Relaxed structures: CdZn3S3Se

One point defect at a time was put into CdZn3S3Se: Zn-on-S antisite (site 4 of 6); S interstitial. The perfect cell has 32 atoms. Its lattice was held, and the atoms relaxed.

CdZn3S3Se (Cm), relaxed in PBEsol:
{"group": "Cm", "cell": {"a": 25.794, "b": 3.906, "c": 6.781, "beta": 95.01}, "sites": [["Cd", "2a", 0.2432, 0.5, 0.2479], ["Cd", "2a", 0.377, 0, 0.1264], ["S", "2a", 0.0283, 0, 0.3431], ["S", "2a", 0.0313, 0.5, 0.8416], ["S", "2a", 0.1461, 0.5, 0.2164], ["S", "2a", 0.28, 0, 0.0821], ["S", "2a", 0.4106, 0, 0.4846], ["S", "2a", 0.4137, 0.5, 0.957], ["Se", "2a", 0.1553, 0, 0.7148], ["Se", "2a", 0.2866, 0.5, 0.607], ["Zn", "2a", 0.0013, 0.5, 0.5022], ["Zn", "2a", 0.0035, 0, 0.9983], ["Zn", "2a", 0.1187, 0, 0.3679], ["Zn", "2a", 0.1215, 0.5, 0.8773], ["Zn", "2a", 0.2506, 0, 0.7546], ["Zn", "2a", 0.382, 0.5, 0.629]]}

A neutral Zn-on-S antisite (site 4 of 6) in CdZn3S3Se (Cm), 32-atom cell, relaxed in PBEsol:
32
Lattice="0 7.8116 0 0.596 3.9058 -6.7543 -12.897 -1.9529 -0.0073" pbc="T T T"
S -10.139 5.849 -6.476
S -10.115 9.773 -6.404
Zn -3.006 5.862 -6.105
Zn -2.592 9.761 -5.968
S -0.532 5.859 -5.863
S -0.303 9.76 -5.744
Zn -6.122 3.767 -4.927
Se -3.643 3.868 -4.878
Se -3.644 7.849 -4.872
Zn -6.125 7.952 -4.938
Zn -9.446 5.87 -4.269
Zn -9.364 1.942 -4.198
Se -7.016 5.861 -4.07
Se -6.962 1.951 -3.615
Zn 0.311 5.859 -3.605
Zn 0.3 9.761 -3.468
S -10.278 3.91 -3.334
S -10.278 7.806 -3.282
Zn -2.669 4.1 -2.692
Zn -2.662 7.623 -2.681
S -0.412 3.946 -2.418
S -0.399 7.767 -2.399
Zn -3.473 1.954 -1.88
Cd -6.156 5.848 -1.637
S -3.631 5.857 -1.516
Cd -9.676 -0.015 -0.853
Cd -5.917 1.97 -0.936
Cd -9.741 3.921 -0.884
S -7.23 -0.087 -0.4
S -7.28 3.996 -0.404
Zn -0.101 0.021 -0.021
Zn -0.124 3.882 -0.048

A neutral S interstitial in CdZn3S3Se (Cm), 32-atom cell, relaxed in PBEsol:
33
Lattice="0 7.8116 0 0.596 3.9058 -6.7543 -12.897 -1.9529 -0.0073" pbc="T T T"
Zn 0.423 3.938 -6.69
Zn 0.384 7.768 -6.698
S -10.215 2.233 -6.341
S -10.253 5.831 -6.344
Zn -2.727 5.811 -5.952
Zn -2.629 9.729 -5.929
S -0.449 5.844 -5.66
S -0.331 9.767 -5.654
Zn -6.023 3.819 -5.146
Zn -5.979 7.638 -5.074
Se -3.623 3.852 -4.828
Se -3.541 7.775 -4.781
Se -7.066 1.809 -4.318
Zn -9.524 1.995 -4.149
Se -7.087 5.746 -4.144
Zn -9.565 5.8 -4.147
Zn 0.263 1.945 -3.369
Zn 0.162 5.805 -3.408
S -10.313 7.818 -3.257
S -10.459 3.894 -3.207
Zn -2.865 3.844 -2.49
Zn -2.703 7.743 -2.489
S -0.561 3.865 -2.289
S -0.437 7.789 -2.285
Cd -5.976 1.576 -1.995
Cd -6.034 5.873 -1.783
S -8.088 3.521 -1.638
S -3.553 1.841 -1.508
S -3.547 5.837 -1.479
Cd -9.629 0.182 -0.875
S -7.174 -0.09 -0.61
S -6.294 3.702 -0.561
Cd -10.189 4.066 -0.6
